Relaxed structures: Na5C3N6

One point defect at a time was put into Na5C3N6: N-on-C antisite; N vacancy; Na vacancy (site 2 of 2). The perfect cell has 28 atoms. Its lattice was held, and the atoms relaxed.

A neutral N-on-C antisite in Na5C3N6 (Im-3m), 28-atom cell, relaxed in PBE (VASP):
{"group": "P4/mmm", "cell": {"a": 7.264, "c": 7.264}, "sites": [["C", "1c", 0.5, 0.5, 0], ["C", "2e", 0, 0.5, 0.5], ["C", "2f", 0, 0.5, 0], ["N", "1b", 0, 0, 0.5], ["N", "2g", 0, 0, 0.3368], ["N", "2h", 0.5, 0.5, 0.1705], ["N", "4l", 0, 0.3292, 0], ["N", "4o", 0.1706, 0.5, 0.5], ["Na", "1a", 0, 0, 0], ["Na", "1d", 0.5, 0.5, 0.5], ["Na", "8r", 0.2598, 0.2598, 0.2436]]}

A neutral N vacancy in Na5C3N6 (Im-3m), 28-atom cell, relaxed in PBE (VASP):
{"group": "P4mm", "cell": {"a": 7.264, "c": 7.264}, "sites": [["C", "1a", 0, 0, 0.5363], ["C", "1b", 0.5, 0.5, 0.9974], ["C", "2c", 0, 0.5, 0.4972], ["C", "2c", 0, 0.5, 0.9931], ["N", "1a", 0, 0, 0.3735], ["N", "1b", 0.5, 0.5, 0.1678], ["N", "1b", 0.5, 0.5, 0.8269], ["N", "4e", 0, 0.329, 0.9932], ["N", "4f", 0.1706, 0.5, 0.4972], ["Na", "1a", 0, 0, 0.0085], ["Na", "1b", 0.5, 0.5, 0.497], ["Na", "4d", 0.2587, 0.2587, 0.2472], ["Na", "4d", 0.2599, 0.2599, 0.7478]]}

A neutral Na vacancy (site 2 of 2) in Na5C3N6 (Im-3m), 28-atom cell, relaxed in PBE (VASP):
{"group": "R-3m", "cell": {"a": 10.273, "c": 12.581}, "sites": [["C", "18h", 0.0073, 0.5036, 0.7459], ["N", "18h", 0.0981, 0.549, 0.3178], ["N", "18h", 0.1093, 0.2186, 0.1421], ["Na", "3a", 0, 0, 0], ["Na", "6c", 0, 0, 0.2596], ["Na", "9d", 0, 0.5, 0.5], ["Na", "9e", 0, 0.5, 0]]}
